Crystal record: CoNiSn2 (Pmm2)

The starting structure is that of NiSi (Pmmn), with half of the Ni replaced by Co and Si replaced by Sn in one ordered arrangement.

Method
PBE: plane-wave DFT, gave the structure
r2SCAN: meta-GGA DFT, at the PBE geometry

Computing times, on virtual CPUs of a shared Intel Xeon (Granite Rapids) server
Method | k-points | One run
PBE | 11×11×7 | 2.6 min on 2 CPUs
r2SCAN | 11×11×7 | 3.4 min on 2 CPUs
One run is the wall time to compute the 4-atom cell from scratch, at fixed geometry with those k-points, plus any analysis of its bands, orbitals and charges, which differs between methods.

A machine-learned potential finds that this structure, once disturbed, distorts and gains at least 10 meV per atom. The density of states is a broadened average over interpolated bands, and can be 20% or more from the value at the Fermi level itself. The Fermi velocity is from interpolated bands, which at times puts it 10 to 20% too low. Bulk CoNiSn2 was computed with parallel spins. At its relaxed geometry under PBE, the lower of two antiparallel starts ends within 15 meV per magnetic atom, so the true order is left open.

Properties
Formation energy (eV/atom): PBE gives 0.048
Spin moment per atom (μB): PBE gives 0.11, r2SCAN gives 0.26
Volume per atom (Å³): PBE gives 16.77
Density of states at E_F (states/eV per atom): PBE gives 0.57, r2SCAN gives 0.36
Mean Fermi velocity (10⁵ m/s): PBE gives 3.0, r2SCAN gives 3.9

It has no band gap in PBE, and the states at the Fermi level are mainly Co d.

Stability
The machine-learned potential MACE-MPA-0 relaxes the crystal into a higher symmetry, or very nearly so. In PBE it is unstable against its elements.

Structure
The crystal is orthorhombic (Pmm2). Its primitive cell in extended XYZ format, in Å:
4
Lattice="0 0 -3.703 3.4211 0 0 0 -5.2936 0" pbc="T T T"
Co 0 -3.507 0
Ni 1.711 -1.788 -1.852
Sn 0 -0.952 0
Sn 1.711 -4.34 -1.852